Relaxed structures: Cu2ZnSnS4

One point defect at a time was put into Cu2ZnSnS4: Zn vacancy; H interstitial. The perfect cell has 32 atoms. Its lattice was held, and the atoms relaxed.

A neutral Zn vacancy in Cu2ZnSnS4 (I-4), 32-atom cell, spin-polarized, relaxed in PBE (GPAW):
{"group": "I-4", "cell": {"a": 7.742, "c": 21.887}, "sites": [["Cu", "4e", 0, 0, 0.2509], ["Cu", "4f", 0, 0.5, 0.5044], ["Cu", "8g", 0.2438, 0.2519, 0.6243], ["S", "8g", 0.0094, 0.2543, 0.0607], ["S", "8g", 0.0096, 0.7529, 0.3113], ["S", "8g", 0.0109, 0.755, 0.81], ["S", "8g", 0.0147, 0.2486, 0.5589], ["Sn", "8g", 0.2404, 0.7481, 0.6224], ["Zn", "2a", 0, 0, 0], ["Zn", "2c", 0, 0.5, 0.25], ["Zn", "2d", 0, 0.5, 0.75]]}

A neutral Zn vacancy in Cu2ZnSnS4 (I-4), 32-atom cell, spin-polarized, relaxed in LDA (CP2K):
{"group": "I-4", "cell": {"a": 7.533, "c": 21.296}, "sites": [["Cu", "4e", 0, 0, 0.2501], ["Cu", "4f", 0, 0.5, 0.5038], ["Cu", "8g", 0.2434, 0.2505, 0.6236], ["S", "8g", 0.0119, 0.2559, 0.0603], ["S", "8g", 0.012, 0.7547, 0.3109], ["S", "8g", 0.0135, 0.7552, 0.8106], ["S", "8g", 0.0159, 0.2437, 0.5566], ["Sn", "8g", 0.2392, 0.7488, 0.6219], ["Zn", "2a", 0, 0, 0], ["Zn", "2c", 0, 0.5, 0.25], ["Zn", "2d", 0, 0.5, 0.75]]}

A neutral H interstitial in Cu2ZnSnS4 (I-4), 32-atom cell, relaxed in PBE (GPAW):
33
Lattice="5.4747 5.4747 0 -5.4747 5.4747 0 0 -5.4747 10.9435" pbc="T T T"
Cu 0.018 5.46 0.053
S 1.325 1.256 1.393
S 4.241 4.104 1.359
S -1.317 4.19 1.43
S 1.356 6.775 1.396
Cu 3.165 5.797 2.32
Zn -0.043 2.673 2.653
Cu -2.731 5.478 2.724
Zn 0.042 8.177 2.777
H 1.937 4.781 3.491
S -4.001 4.063 4.031
S -1.461 6.899 4.011
S -1.433 1.406 4.078
S 1.256 3.857 4.273
Cu -2.734 2.758 5.414
Sn 0.029 -0.041 5.495
Cu 2.803 2.653 5.534
Sn -0.123 5.609 5.722
S -1.402 -1.474 6.909
S 1.422 1.419 6.926
S -3.912 1.561 6.952
S -1.509 3.911 6.958
Cu 0.034 -2.75 8.218
Zn 2.714 -0.06 8.245
Zn -2.693 0.019 8.214
Cu 0.001 2.722 8.229
S 4.199 1.299 9.489
S 1.286 4.178 9.482
S 1.259 -1.322 9.581
S -1.237 1.283 9.569
Sn -2.713 -2.707 10.88
Sn -2.738 2.702 10.911
Cu 0 5.48 10.902

A neutral H interstitial in Cu2ZnSnS4 (I-4), 32-atom cell, relaxed in LDA (CP2K):
33
Lattice="5.3268 5.3268 0 -5.3268 5.3268 0 0 -5.3268 10.6482" pbc="T T T"
Cu 0.013 5.31 0.056
S 4.134 3.979 1.328
S 1.279 1.206 1.365
S -1.283 4.091 1.4
S 1.313 6.569 1.363
Cu 3.074 5.621 2.268
Zn -0.026 2.621 2.594
Cu -2.659 5.333 2.649
Zn 0.043 7.937 2.712
H 1.938 4.721 3.359
S -3.884 3.955 3.912
S -1.435 6.705 3.916
S -1.394 1.372 3.965
S 1.245 3.783 4.152
Cu -2.658 2.679 5.241
Sn 0.029 -0.044 5.354
Cu 2.706 2.6 5.371
Sn -0.116 5.449 5.587
S -1.372 -1.453 6.728
S 1.391 1.396 6.743
S -3.796 1.544 6.763
S -1.48 3.773 6.77
Cu 0.028 -2.674 7.999
Zn 2.643 -0.064 8.022
Zn -2.625 0.017 7.989
Cu 0.003 2.639 8.008
S 4.101 1.254 9.228
S 1.223 4.077 9.219
S 1.205 -1.283 9.318
S -1.188 1.238 9.305
Sn -2.646 -2.631 10.581
Cu 5.314 0 10.624
Sn -2.672 2.618 10.612
